Relaxed structures: SrCaAuBi

In SrCaAuBi, every Bi atom was replaced by P or Sb. Each began in the structure of SrCaAuBi, and the atoms and the lattice relaxed within its symmetry.

SrCaAuBi (F-43m), relaxed in PBEsol (our DFT code):
{"group": "F-43m", "cell": {"a": 7.675}, "sites": [["Au", "4c", 0.25, 0.25, 0.25], ["Bi", "4d", 0.25, 0.25, 0.75], ["Ca", "4b", 0, 0, 0.5], ["Sr", "4a", 0, 0, 0]]}

SrCaAuBi (F-43m), relaxed in N12 (VASP):
{"group": "F-43m", "cell": {"a": 7.729}, "sites": [["Au", "4c", 0.25, 0.25, 0.25], ["Bi", "4d", 0.25, 0.25, 0.75], ["Ca", "4b", 0, 0, 0.5], ["Sr", "4a", 0, 0, 0]]}

SrCaAuBi (F-43m), relaxed in LDA (ABINIT):
{"group": "F-43m", "cell": {"a": 7.563}, "sites": [["Au", "4c", 0.25, 0.25, 0.25], ["Bi", "4d", 0.25, 0.25, 0.75], ["Ca", "4b", 0, 0, 0.5], ["Sr", "4a", 0, 0, 0]]}

SrCaAuBi (F-43m), relaxed in rSCAN (GPAW):
{"group": "F-43m", "cell": {"a": 7.793}, "sites": [["Au", "4c", 0.25, 0.25, 0.25], ["Bi", "4d", 0.25, 0.25, 0.75], ["Ca", "4b", 0, 0, 0.5], ["Sr", "4a", 0, 0, 0]]}

SrCaAuP (F-43m), relaxed in HSE06 (our DFT code):
{"group": "F-43m", "cell": {"a": 7.348}, "sites": [["Au", "4c", 0.25, 0.25, 0.25], ["Ca", "4b", 0, 0, 0.5], ["P", "4d", 0.25, 0.25, 0.75], ["Sr", "4a", 0, 0, 0]]}

SrCaAuP (F-43m), relaxed in PBEsol (our DFT code):
{"group": "F-43m", "cell": {"a": 7.236}, "sites": [["Au", "4c", 0.25, 0.25, 0.25], ["Ca", "4b", 0, 0, 0.5], ["P", "4d", 0.25, 0.25, 0.75], ["Sr", "4a", 0, 0, 0]]}

SrCaAuP (F-43m), relaxed in N12 (VASP):
{"group": "F-43m", "cell": {"a": 7.241}, "sites": [["Au", "4c", 0.25, 0.25, 0.25], ["Ca", "4b", 0, 0, 0.5], ["P", "4d", 0.25, 0.25, 0.75], ["Sr", "4a", 0, 0, 0]]}

SrCaAuP (F-43m), relaxed in LDA (ABINIT):
{"group": "F-43m", "cell": {"a": 7.139}, "sites": [["Au", "4c", 0.25, 0.25, 0.25], ["Ca", "4b", 0, 0, 0.5], ["P", "4d", 0.25, 0.25, 0.75], ["Sr", "4a", 0, 0, 0]]}

SrCaAuP (F-43m), relaxed in rSCAN (GPAW):
{"group": "F-43m", "cell": {"a": 7.333}, "sites": [["Au", "4c", 0.25, 0.25, 0.25], ["Ca", "4b", 0, 0, 0.5], ["P", "4d", 0.25, 0.25, 0.75], ["Sr", "4a", 0, 0, 0]]}

SrCaAuSb (F-43m), relaxed in HSE06 (our DFT code):
{"group": "F-43m", "cell": {"a": 7.717}, "sites": [["Au", "4c", 0.25, 0.25, 0.25], ["Ca", "4b", 0, 0, 0.5], ["Sb", "4d", 0.25, 0.25, 0.75], ["Sr", "4a", 0, 0, 0]]}

SrCaAuSb (F-43m), relaxed in PBEsol (our DFT code):
{"group": "F-43m", "cell": {"a": 7.586}, "sites": [["Au", "4c", 0.25, 0.25, 0.25], ["Ca", "4b", 0, 0, 0.5], ["Sb", "4d", 0.25, 0.25, 0.75], ["Sr", "4a", 0, 0, 0]]}

SrCaAuSb (F-43m), relaxed in N12 (VASP):
{"group": "F-43m", "cell": {"a": 7.608}, "sites": [["Au", "4c", 0.25, 0.25, 0.25], ["Ca", "4b", 0, 0, 0.5], ["Sb", "4d", 0.25, 0.25, 0.75], ["Sr", "4a", 0, 0, 0]]}

SrCaAuSb (F-43m), relaxed in LDA (ABINIT):
{"group": "F-43m", "cell": {"a": 7.478}, "sites": [["Au", "4c", 0.25, 0.25, 0.25], ["Ca", "4b", 0, 0, 0.5], ["Sb", "4d", 0.25, 0.25, 0.75], ["Sr", "4a", 0, 0, 0]]}

SrCaAuSb (F-43m), relaxed in rSCAN (GPAW):
{"group": "F-43m", "cell": {"a": 7.699}, "sites": [["Au", "4c", 0.25, 0.25, 0.25], ["Ca", "4b", 0, 0, 0.5], ["Sb", "4d", 0.25, 0.25, 0.75], ["Sr", "4a", 0, 0, 0]]}

SrCaAuSb (F-43m), held on the lattice of SrCaAuBi, relaxed in HSE06 (our DFT code):
{"group": "F-43m", "cell": {"a": 7.806}, "sites": [["Au", "4c", 0.25, 0.25, 0.25], ["Ca", "4b", 0, 0, 0.5], ["Sb", "4d", 0.25, 0.25, 0.75], ["Sr", "4a", 0, 0, 0]]}

SrCaAuSb (F-43m), held on the lattice of SrCaAuBi, relaxed in PBEsol (our DFT code):
{"group": "F-43m", "cell": {"a": 7.675}, "sites": [["Au", "4c", 0.25, 0.25, 0.25], ["Ca", "4b", 0, 0, 0.5], ["Sb", "4d", 0.25, 0.25, 0.75], ["Sr", "4a", 0, 0, 0]]}

SrCaAuSb (F-43m), held on the lattice of SrCaAuBi, relaxed in N12 (VASP):
{"group": "F-43m", "cell": {"a": 7.729}, "sites": [["Au", "4c", 0.25, 0.25, 0.25], ["Ca", "4b", 0, 0, 0.5], ["Sb", "4d", 0.25, 0.25, 0.75], ["Sr", "4a", 0, 0, 0]]}

SrCaAuSb (F-43m), held on the lattice of SrCaAuBi, relaxed in LDA (ABINIT):
{"group": "F-43m", "cell": {"a": 7.563}, "sites": [["Au", "4c", 0.25, 0.25, 0.25], ["Ca", "4b", 0, 0, 0.5], ["Sb", "4d", 0.25, 0.25, 0.75], ["Sr", "4a", 0, 0, 0]]}

SrCaAuSb (F-43m), held on the lattice of SrCaAuBi, relaxed in rSCAN (GPAW):
{"group": "F-43m", "cell": {"a": 7.793}, "sites": [["Au", "4c", 0.25, 0.25, 0.25], ["Ca", "4b", 0, 0, 0.5], ["Sb", "4d", 0.25, 0.25, 0.75], ["Sr", "4a", 0, 0, 0]]}
